Hexagonal Nb4HgAlC2 from first principles

Nb4HgAlC2 was modelled from Nb4ZnAlC2 (P-6m2) by replacing Zn by Hg.

Method
Structure relaxed by r2SCAN in the program VASP. Relaxed separately: PBEsol (VASP) and the machine-learned potential PET-OMat-S.

Computing times, on virtual CPUs of a shared Intel Xeon server
Method | k-points | One run
r2SCAN (VASP) | 13×13×3 | not given
PBEsol (VASP) | 13×13×3 | not given
TPSS (Quantum ESPRESSO) | 13×13×3 | 10 min on 8 CPUs
MN15-L (VASP) | 13×13×3 | not given
PET-OMat-S | n/a | under 1 s on 1 CPU
PBEsol+DMFT (w2dynamics) | 16×16×4 | not given
One run is the wall time to compute the 8-atom cell from scratch, at fixed geometry with those k-points, plus any analysis of its bands, orbitals and charges, which differs between methods. DMFT's k-points and times are for primitive cells, which can have fewer atoms, and one run covers its bands and all the iterations of its loop.

The formation energy's elemental references include diamond-cubic C. Optical values are for the mean permittivity over polarisations, from direct transitions, broadened by 0.1 eV or more, and lack excitons, local fields and phonons. They have a k-mesh of their own (20×20×4), which can leave them a few per cent off. Free electrons have Gaussian fillings of 0.2 eV here, and an assumed damping of 0.1 eV. In tests on known metals, the reflectance of orange or red light was typically 5 points off, but up to 30 in coloured ones such as copper and gold. In tests on known crystals, the index and extinction at 193 nm were typically 0.1 off, and at times 0.6. The density of states is a broadened average over interpolated bands, and can be 20% or more from the value at the Fermi level itself.

Structure
The crystal is hexagonal (P-6m2). Its primitive cell in POSCAR format:
Nb4HgAlC2
1.0
3.1631 0 0
-1.5815 2.7393 0
0 0 14.0435
C Al Hg Nb
2 1 1 4
Direct
0.6667 0.3333 0.2543
0.6667 0.3333 0.7457
0.3333 0.6667 0.5
0 0 0
0 0 0.3412
0 0 0.6588
0.3333 0.6667 0.1719
0.3333 0.6667 0.8281

Stability
At 0 K, PET-OMat-S finds no imaginary vibration in a supercell of 32 atoms.

Properties
Property | r2SCAN | PBEsol | PET-OMat-S
Formation energy (eV/atom) | −0.531 | −0.521 | −0.434
Volume per atom (Å³) | 15.21 | 14.90 | 15.46
Reflectance at 589 nm (%) | 45.9 | 47.2 | n/a
Refractive index at 589 nm | 3.26 | 3.48 | n/a
Extinction coefficient at 193 nm | 2.28 | 2.39 | n/a
Bulk modulus (GPa) | n/a | n/a | 157
Density of states at E_F (states/eV per atom) | 0.39 | 0.39 | n/a

It has no band gap in r2SCAN, and the states at the Fermi level are mainly Nb d. Dynamical mean-field theory (PBEsol+DMFT in w2dynamics; U = 3 eV and J = 0.48 eV on Nb d) describes the paramagnet at 600 K. Such results depend on U and J. The paramagnet is a Fermi liquid. It has a mass enhancement of 1.1 and no large unscreened d moment.